Relaxed structures: NbW3S3Se5

Biaxial strain was applied to NbW3S3Se5 in the (0001) plane. Positive strain is tensile. The atoms and the rest of the lattice relaxed, so that the only stress is the imposed one.

NbW3S3Se5 (P3m1), relaxed in rev-vdW-DF2 (VASP):
{"group": "P3m1", "cell": {"a": 3.292, "c": 25.361}, "sites": [["Nb", "1b", "1/3", "2/3", 0.1268], ["S", "1b", "1/3", "2/3", 0.4347], ["S", "1c", "2/3", "1/3", 0.0647], ["S", "1c", "2/3", "1/3", 0.1891], ["Se", "1b", "1/3", "2/3", 0.3077], ["Se", "1b", "1/3", "2/3", 0.8124], ["Se", "1b", "1/3", "2/3", 0.9457], ["Se", "1c", "2/3", "1/3", 0.5551], ["Se", "1c", "2/3", "1/3", 0.6884], ["W", "1b", "1/3", "2/3", 0.6217], ["W", "1c", "2/3", "1/3", 0.3749], ["W", "1c", "2/3", "1/3", 0.879]]}

NbW3S3Se5 (P3m1), -2% biaxial strain in the (0001) plane, relaxed in r2SCAN+D3(BJ) (VASP):
{"group": "P3m1", "cell": {"a": 3.226, "c": 25.57}, "sites": [["Nb", "1b", "1/3", "2/3", 0.1268], ["S", "1b", "1/3", "2/3", 0.4346], ["S", "1c", "2/3", "1/3", 0.0648], ["S", "1c", "2/3", "1/3", 0.1888], ["Se", "1b", "1/3", "2/3", 0.3083], ["Se", "1b", "1/3", "2/3", 0.8128], ["Se", "1b", "1/3", "2/3", 0.9453], ["Se", "1c", "2/3", "1/3", 0.5554], ["Se", "1c", "2/3", "1/3", 0.6877], ["W", "1b", "1/3", "2/3", 0.6215], ["W", "1c", "2/3", "1/3", 0.375], ["W", "1c", "2/3", "1/3", 0.879]]}

NbW3S3Se5 (P3m1), -2% biaxial strain in the (0001) plane, relaxed in rev-vdW-DF2 (VASP):
{"group": "P3m1", "cell": {"a": 3.226, "c": 25.591}, "sites": [["Nb", "1b", "1/3", "2/3", 0.1268], ["S", "1b", "1/3", "2/3", 0.4349], ["S", "1c", "2/3", "1/3", 0.0644], ["S", "1c", "2/3", "1/3", 0.1895], ["Se", "1b", "1/3", "2/3", 0.3071], ["Se", "1b", "1/3", "2/3", 0.8123], ["Se", "1b", "1/3", "2/3", 0.9466], ["Se", "1c", "2/3", "1/3", 0.5543], ["Se", "1c", "2/3", "1/3", 0.6885], ["W", "1b", "1/3", "2/3", 0.6214], ["W", "1c", "2/3", "1/3", 0.3747], ["W", "1c", "2/3", "1/3", 0.8795]]}

NbW3S3Se5 (P3m1), -1% biaxial strain in the (0001) plane, relaxed in r2SCAN+D3(BJ) (VASP):
{"group": "P3m1", "cell": {"a": 3.259, "c": 25.463}, "sites": [["Nb", "1b", "1/3", "2/3", 0.1267], ["S", "1b", "1/3", "2/3", 0.4345], ["S", "1c", "2/3", "1/3", 0.065], ["S", "1c", "2/3", "1/3", 0.1886], ["Se", "1b", "1/3", "2/3", 0.3086], ["Se", "1b", "1/3", "2/3", 0.8128], ["Se", "1b", "1/3", "2/3", 0.9448], ["Se", "1c", "2/3", "1/3", 0.5558], ["Se", "1c", "2/3", "1/3", 0.6877], ["W", "1b", "1/3", "2/3", 0.6217], ["W", "1c", "2/3", "1/3", 0.3751], ["W", "1c", "2/3", "1/3", 0.8788]]}

NbW3S3Se5 (P3m1), -1% biaxial strain in the (0001) plane, relaxed in rev-vdW-DF2 (VASP):
{"group": "P3m1", "cell": {"a": 3.259, "c": 25.476}, "sites": [["Nb", "1b", "1/3", "2/3", 0.1268], ["S", "1b", "1/3", "2/3", 0.4349], ["S", "1c", "2/3", "1/3", 0.0645], ["S", "1c", "2/3", "1/3", 0.1893], ["Se", "1b", "1/3", "2/3", 0.3075], ["Se", "1b", "1/3", "2/3", 0.8123], ["Se", "1b", "1/3", "2/3", 0.9461], ["Se", "1c", "2/3", "1/3", 0.5547], ["Se", "1c", "2/3", "1/3", 0.6884], ["W", "1b", "1/3", "2/3", 0.6215], ["W", "1c", "2/3", "1/3", 0.3749], ["W", "1c", "2/3", "1/3", 0.8792]]}

NbW3S3Se5 (P3m1), +1% biaxial strain in the (0001) plane, relaxed in r2SCAN+D3(BJ) (VASP):
{"group": "P3m1", "cell": {"a": 3.324, "c": 25.276}, "sites": [["Nb", "1b", "1/3", "2/3", 0.1266], ["S", "1b", "1/3", "2/3", 0.4342], ["S", "1c", "2/3", "1/3", 0.0653], ["S", "1c", "2/3", "1/3", 0.1881], ["Se", "1b", "1/3", "2/3", 0.3091], ["Se", "1b", "1/3", "2/3", 0.8131], ["Se", "1b", "1/3", "2/3", 0.944], ["Se", "1c", "2/3", "1/3", 0.5565], ["Se", "1c", "2/3", "1/3", 0.6874], ["W", "1b", "1/3", "2/3", 0.6219], ["W", "1c", "2/3", "1/3", 0.3752], ["W", "1c", "2/3", "1/3", 0.8785]]}

NbW3S3Se5 (P3m1), +1% biaxial strain in the (0001) plane, relaxed in rev-vdW-DF2 (VASP):
{"group": "P3m1", "cell": {"a": 3.325, "c": 25.265}, "sites": [["Nb", "1b", "1/3", "2/3", 0.1268], ["S", "1b", "1/3", "2/3", 0.4345], ["S", "1c", "2/3", "1/3", 0.0648], ["S", "1c", "2/3", "1/3", 0.1888], ["Se", "1b", "1/3", "2/3", 0.3079], ["Se", "1b", "1/3", "2/3", 0.8125], ["Se", "1b", "1/3", "2/3", 0.9453], ["Se", "1c", "2/3", "1/3", 0.5554], ["Se", "1c", "2/3", "1/3", 0.6882], ["W", "1b", "1/3", "2/3", 0.6218], ["W", "1c", "2/3", "1/3", 0.375], ["W", "1c", "2/3", "1/3", 0.8788]]}

NbW3S3Se5 (P3m1), +2% biaxial strain in the (0001) plane, relaxed in r2SCAN+D3(BJ) (VASP):
{"group": "P3m1", "cell": {"a": 3.357, "c": 25.188}, "sites": [["Nb", "1b", "1/3", "2/3", 0.1267], ["S", "1b", "1/3", "2/3", 0.434], ["S", "1c", "2/3", "1/3", 0.0655], ["S", "1c", "2/3", "1/3", 0.1879], ["Se", "1b", "1/3", "2/3", 0.3093], ["Se", "1b", "1/3", "2/3", 0.8132], ["Se", "1b", "1/3", "2/3", 0.9437], ["Se", "1c", "2/3", "1/3", 0.5567], ["Se", "1c", "2/3", "1/3", 0.6873], ["W", "1b", "1/3", "2/3", 0.622], ["W", "1c", "2/3", "1/3", 0.3752], ["W", "1c", "2/3", "1/3", 0.8784]]}

NbW3S3Se5 (P3m1), +2% biaxial strain in the (0001) plane, relaxed in rev-vdW-DF2 (VASP):
{"group": "P3m1", "cell": {"a": 3.358, "c": 25.17}, "sites": [["Nb", "1b", "1/3", "2/3", 0.1267], ["S", "1b", "1/3", "2/3", 0.4344], ["S", "1c", "2/3", "1/3", 0.065], ["S", "1c", "2/3", "1/3", 0.1886], ["Se", "1b", "1/3", "2/3", 0.3082], ["Se", "1b", "1/3", "2/3", 0.8127], ["Se", "1b", "1/3", "2/3", 0.945], ["Se", "1c", "2/3", "1/3", 0.5557], ["Se", "1c", "2/3", "1/3", 0.6881], ["W", "1b", "1/3", "2/3", 0.6219], ["W", "1c", "2/3", "1/3", 0.375], ["W", "1c", "2/3", "1/3", 0.8788]]}

NbW3S3Se5 (P3m1), +2% biaxial strain in the (0001) plane, other dimensions held, relaxed in r2SCAN+D3(BJ) (VASP):
{"group": "P3m1", "cell": {"a": 3.357, "c": 25.359}, "sites": [["Nb", "1b", "1/3", "2/3", 0.1267], ["S", "1b", "1/3", "2/3", 0.4336], ["S", "1c", "2/3", "1/3", 0.0659], ["S", "1c", "2/3", "1/3", 0.1876], ["Se", "1b", "1/3", "2/3", 0.3096], ["Se", "1b", "1/3", "2/3", 0.8137], ["Se", "1b", "1/3", "2/3", 0.9434], ["Se", "1c", "2/3", "1/3", 0.5571], ["Se", "1c", "2/3", "1/3", 0.6868], ["W", "1b", "1/3", "2/3", 0.622], ["W", "1c", "2/3", "1/3", 0.3751], ["W", "1c", "2/3", "1/3", 0.8785]]}

NbW3S3Se5 (P3m1), +2% biaxial strain in the (0001) plane, other dimensions held, relaxed in rev-vdW-DF2 (VASP):
{"group": "P3m1", "cell": {"a": 3.358, "c": 25.362}, "sites": [["Nb", "1b", "1/3", "2/3", 0.1268], ["S", "1b", "1/3", "2/3", 0.4338], ["S", "1c", "2/3", "1/3", 0.0654], ["S", "1c", "2/3", "1/3", 0.1882], ["Se", "1b", "1/3", "2/3", 0.3085], ["Se", "1b", "1/3", "2/3", 0.8133], ["Se", "1b", "1/3", "2/3", 0.9447], ["Se", "1c", "2/3", "1/3", 0.5561], ["Se", "1c", "2/3", "1/3", 0.6876], ["W", "1b", "1/3", "2/3", 0.6218], ["W", "1c", "2/3", "1/3", 0.3749], ["W", "1c", "2/3", "1/3", 0.8789]]}
